Relaxed structures: ScNi5

The amount of Mn in ScNi5 was varied, by putting it in place of one Ni atom (6-fold site) in cells of 36, 18 and 12 atoms. In each cell the atoms and the lattice relaxed.

ScNi5 (P6/mmm), spin-polarized, relaxed in LDA (Quantum ESPRESSO) (doubtful):
{"group": "P6/mmm", "cell": {"a": 4.619, "c": 3.862}, "sites": [["Ni", "2c", "1/3", "2/3", 0], ["Ni", "3g", 0, 0.5, 0.5], ["Sc", "1a", 0, 0, 0]]}

Mn substituting for Ni (6-fold site) in ScNi5 (P6/mmm), 3.33% Mn, spin-polarized, relaxed in PBEsol (VASP):
{"group": "P-62m", "cell": {"a": 8.121, "c": 7.823}, "sites": [["Mn", "1a", 0, 0, 0], ["Ni", "1b", 0, 0, 0.5], ["Ni", "2c", "1/3", "2/3", 0], ["Ni", "2d", "1/3", "2/3", 0.5], ["Ni", "3f", 0, 0.3246, 0], ["Ni", "3g", 0, 0.338, 0.5], ["Ni", "6i", 0, 0.1669, 0.2528], ["Ni", "12l", 0.1668, 0.4997, 0.249], ["Sc", "3f", 0, 0.6539, 0], ["Sc", "3g", 0, 0.6675, 0.5]]}

Mn substituting for Ni (6-fold site) in ScNi5 (P6/mmm), 6.67% Mn, spin-polarized, relaxed in PBEsol (VASP):
{"group": "R32", "cell": {"a": 8.139, "c": 11.757}, "sites": [["Mn", "3a", 0, 0, 0], ["Ni", "6c", 0, 0, 0.3353], ["Ni", "9d", 0, 0.6795, 0], ["Ni", "9e", 0, 0.8322, 0.5], ["Ni", "18f", 0.0011, 0.834, 0.8304], ["Sc", "9d", 0, 0.3472, 0]]}

Mn substituting for Ni (6-fold site) in ScNi5 (P6/mmm), 10% Mn, spin-polarized, relaxed in PBEsol (VASP):
12
Lattice="4.7166 0 0 -2.3583 4.0847 0 0 0 7.8102" pbc="T T T"
Sc 0 0 0
Mn 2.358 1.362 0
Ni 0 2.723 0
Ni -1.176 2.044 1.952
Ni 1.176 2.044 1.952
Ni 0 4.081 1.952
Sc 0 0 3.905
Ni 2.358 1.362 3.905
Ni 0 2.723 3.905
Ni -1.176 2.044 5.858
Ni 1.176 2.044 5.858
Ni 0 4.081 5.858

Mn substituting for Ni (6-fold site) in ScNi5 (P6/mmm), 10% Mn, spin-polarized, relaxed in LDA (Quantum ESPRESSO) (doubtful):
12
Lattice="4.6505 0 0 -2.3252 4.0274 0 0 0 7.7248" pbc="T T T"
Sc 0 0 0
Mn 2.325 1.342 0
Ni 0 2.685 0
Ni -1.162 2.014 1.926
Ni 1.162 2.014 1.926
Ni 0 4.026 1.926
Sc 0 0 3.862
Ni 2.325 1.342 3.862
Ni 0 2.685 3.862
Ni -1.162 2.014 5.799
Ni 1.162 2.014 5.799
Ni 0 4.026 5.799
